Crystal record: SmMn6Sn6 (P6/mmm)

The starting structure is Materials Project mp-1104709.

Method
VASP relaxed the atoms and the lattice in PBE, with PBE PAW potentials (Mn_pv, Sn_d, Sm_3), a 520 eV cutoff, Gaussian smearing of 0.1 eV and 6×6×3 k-points along the computed cell's own vectors. The spins are collinear and spin–orbit coupling is left out, so no moment has an orbital part. An atom's moment is the part within a sphere round it, so the atoms' moments needn't add up to the cell's. In a test, such moments on V to Ni lay typically 0.2 to 0.4 μB from measured ordered moments. In a test, a search of spin orders like the one below ended with antiparallel spins for three in four known antiferromagnets, and with parallel ones for seven in eight ferromagnets.

Computing times, on virtual CPUs of a shared server
Method | k-points | Work | Runs | Total CPU time
PBE (VASP) | 6×6×3 | 1 cell of 13 atoms, relaxed | 6 | 4.2 h
A total includes any relaxation, mostly from another method's geometry, and further runs for band edges, spin states, other properties or references, whose cells and meshes can differ.

The 4f electrons of Sm are frozen in the core, as in Sm³⁺, so no computed moment includes theirs. By Hund's rules the free ion has 0.71 μB, from spin and orbit together, and a crystal's field can lower that. The PBE formation energy is against the pure elements, each relaxed by the same method, and has no fitted corrections. In a test on known compounds, such values lay typically 0.05 eV per atom from measured enthalpies, and over 0.18 in one case of ten. It doesn't show whether the crystal is stable against other compounds.

Structure
The crystal is hexagonal, P6/mmm (No. 191), with a = 5.472 Å, c = 9.010 Å. These and the sites are of the conventional cell, and the computed one has 13 atoms.

Element | Site | Position | Spin moment in PBE, without the 4f electrons of Sm (μB)
Mn | 6i | 0, 1/2, 0.2487 | 2.36
Sn | 2c | 1/3, 2/3, 0 | −0.14
Sn | 2d | 1/3, 2/3, 1/2 | −0.14
Sn | 2e | 0, 0, 0.3352 | −0.13
Sm | 1a | 0, 0, 0 | −0.26

Results
Net spin moment of the 13-atom cell, without the 4f electrons of Sm: PBE gives 12.92 μB
Formation energy: PBE gives −0.116 eV/atom
Volume: PBE gives 17.98 Å³ per atom

In PBE the state given has parallel spins, and no gap or one of under 0.1 eV. Its spins started with sizes of 4 μB on Mn. The crystal was first relaxed from a start with parallel spins, and two other patterns of signs were then tried at that geometry. The first state is the one given. The nearest other had antiparallel spins that cancel, and lay 24 meV per atom of Mn above it. An order that wasn't tried may lie lower. The relaxation kept the symmetry of the atoms and their starting spins. Any distortions of under 0.02 Å were then averaged out.

Experiment
The measured lattice constant a is 5.5487 Å (Ma et al., 2021), while PBE gives 5.472 Å. The measured lattice constant c is 9.0438 Å (Ma et al., 2021), while PBE gives 9.010 Å.